Relaxed structures: Cs3SbO4

In Cs3SbO4, every Cs atom was replaced by K or Rb. Each began in the structure of Cs3SbO4, and the atoms and the lattice relaxed within its symmetry.

K3SbO4 (Imm2), unstable to distortion according to a learned potential, relaxed in r2SCAN (VASP):
{"group": "Imm2", "cell": {"a": 6.338, "b": 8.53, "c": 6.711}, "sites": [["K", "2a", 0, 0, 0.0315], ["K", "4d", 0, 0.2281, 0.4837], ["O", "4c", 0.2446, 0.5, 0.8099], ["O", "4d", 0, 0.3146, 0.1224], ["Sb", "2b", 0, 0.5, 0.9686]]}

Rb3SbO4 (Imm2), unstable to distortion according to a learned potential, relaxed in PBEsol (VASP):
{"group": "Imm2", "cell": {"a": 6.456, "b": 8.763, "c": 6.807}, "sites": [["O", "4c", 0.2409, 0.5, 0.8079], ["O", "4d", 0, 0.3187, 0.1205], ["Rb", "2a", 0, 0, 0.0206], ["Rb", "4d", 0, 0.2324, 0.4937], ["Sb", "2b", 0, 0.5, 0.9673]]}

Rb3SbO4 (Imm2), unstable to distortion according to a learned potential, relaxed in r2SCAN (VASP):
{"group": "Imm2", "cell": {"a": 6.459, "b": 8.789, "c": 6.746}, "sites": [["O", "4c", 0.2383, 0.5, 0.8052], ["O", "4d", 0, 0.3205, 0.1204], ["Rb", "2a", 0, 0, 0.013], ["Rb", "4d", 0, 0.2342, 0.5009], ["Sb", "2b", 0, 0.5, 0.9662]]}

Rb3SbO4 (Imm2), held on the lattice of Cs3SbO4, relaxed in r2SCAN (VASP):
{"group": "Imm2", "cell": {"a": 6.65, "b": 9.138, "c": 6.966}, "sites": [["O", "4c", 0.2347, 0.5, 0.8145], ["O", "4d", 0, 0.326, 0.1164], ["Rb", "2a", 0, 0, 0.0346], ["Rb", "4d", 0, 0.2289, 0.4838], ["Sb", "2b", 0, 0.5, 0.9681]]}
